Relaxed structures: LaCuSeTe

In LaCuSeTe, every La atom was replaced by Sc, Y, Ce or Bi. Each began in the structure of LaCuSeTe, and the atoms and the lattice relaxed within its symmetry.

LaCuSeTe (R-3m), relaxed in PBEsol (our DFT code):
{"group": "R-3m", "cell": {"a": 4.604, "c": 34.097}, "sites": [["Cu", "6c", 0, 0, 0.2047], ["La", "6c", 0, 0, 0.3946], ["Se", "6c", 0, 0, 0.3028], ["Te", "6c", 0, 0, 0.1231]]}

LaCuSeTe (R-3m), relaxed in GAM (VASP):
{"group": "R-3m", "cell": {"a": 4.755, "c": 36.513}, "sites": [["Cu", "6c", 0, 0, 0.2013], ["La", "6c", 0, 0, 0.3929], ["Se", "6c", 0, 0, 0.3012], ["Te", "6c", 0, 0, 0.1203]]}

ScCuSeTe (R-3m), relaxed in GAM (VASP):
{"group": "R-3m", "cell": {"a": 4.158, "c": 41.947}, "sites": [["Cu", "6c", 0, 0, 0.182], ["Sc", "6c", 0, 0, 0.4049], ["Se", "6c", 0, 0, 0.2891], ["Te", "6c", 0, 0, 0.1193]]}

YCuSeTe (R-3m), relaxed in GAM (VASP):
{"group": "R-3m", "cell": {"a": 4.398, "c": 43.62}, "sites": [["Cu", "6c", 0, 0, 0.2282], ["Se", "6c", 0, 0, 0.293], ["Te", "6c", 0, 0, 0.12], ["Y", "6c", 0, 0, 0.4017]]}

BiCuSeTe (R-3m), unstable to distortion according to a learned potential, relaxed in GAM (VASP):
{"group": "R-3m", "cell": {"a": 4.385, "c": 43.896}, "sites": [["Bi", "6c", 0, 0, 0.4053], ["Cu", "6c", 0, 0, 0.1834], ["Se", "6c", 0, 0, 0.2941], ["Te", "6c", 0, 0, 0.1235]]}

BiCuSeTe (R-3m), unstable to distortion according to a learned potential, relaxed in r2SCAN (our DFT code):
{"group": "R-3m", "cell": {"a": 4.242, "c": 42.489}, "sites": [["Bi", "6c", 0, 0, 0.4059], ["Cu", "6c", 0, 0, 0.1852], ["Se", "6c", 0, 0, 0.2951], ["Te", "6c", 0, 0, 0.1241]]}

YCuSeTe (R-3m), held on the lattice of LaCuSeTe, relaxed in PBEsol (our DFT code):
{"group": "R-3m", "cell": {"a": 4.606, "c": 34.069}, "sites": [["Cu", "6c", 0, 0, 0.2262], ["Se", "6c", 0, 0, 0.3019], ["Te", "6c", 0, 0, 0.1203], ["Y", "6c", 0, 0, 0.3917]]}

YCuSeTe (R-3m), held on the lattice of LaCuSeTe, relaxed in GAM (VASP):
{"group": "R-3m", "cell": {"a": 4.761, "c": 36.409}, "sites": [["Cu", "6c", 0, 0, 0.2257], ["Se", "6c", 0, 0, 0.3028], ["Te", "6c", 0, 0, 0.114], ["Y", "6c", 0, 0, 0.3881]]}
